Relaxed structures: BaAg5

Biaxial strain was applied to BaAg5 in the (0001) plane. Positive strain is tensile. The atoms and the rest of the lattice relaxed, so that the only stress is the imposed one.

BaAg5 (P6/mmm), -1.6% biaxial strain in the (0001) plane, relaxed in PBEsol (GPAW):
{"group": "P6/mmm", "cell": {"a": 5.641, "c": 4.64}, "sites": [["Ag", "2c", "1/3", "2/3", 0], ["Ag", "3g", 0, 0.5, 0.5], ["Ba", "1a", 0, 0, 0]]}

BaAg5 (P6/mmm), -0.8% biaxial strain in the (0001) plane, relaxed in PBEsol (GPAW):
{"group": "P6/mmm", "cell": {"a": 5.687, "c": 4.605}, "sites": [["Ag", "2c", "1/3", "2/3", 0], ["Ag", "3g", 0, 0.5, 0.5], ["Ba", "1a", 0, 0, 0]]}

BaAg5 (P6/mmm), +0.8% biaxial strain in the (0001) plane, relaxed in PBEsol (GPAW):
{"group": "P6/mmm", "cell": {"a": 5.778, "c": 4.525}, "sites": [["Ag", "2c", "1/3", "2/3", 0], ["Ag", "3g", 0, 0.5, 0.5], ["Ba", "1a", 0, 0, 0]]}

BaAg5 (P6/mmm), +1.6% biaxial strain in the (0001) plane, relaxed in PBEsol (GPAW):
{"group": "P6/mmm", "cell": {"a": 5.824, "c": 4.482}, "sites": [["Ag", "2c", "1/3", "2/3", 0], ["Ag", "3g", 0, 0.5, 0.5], ["Ba", "1a", 0, 0, 0]]}

BaAg5 (P6/mmm), +1.6% biaxial strain in the (0001) plane, other dimensions held, relaxed in PBEsol (GPAW):
{"group": "P6/mmm", "cell": {"a": 5.824, "c": 4.569}, "sites": [["Ag", "2c", "1/3", "2/3", 0], ["Ag", "3g", 0, 0.5, 0.5], ["Ba", "1a", 0, 0, 0]]}
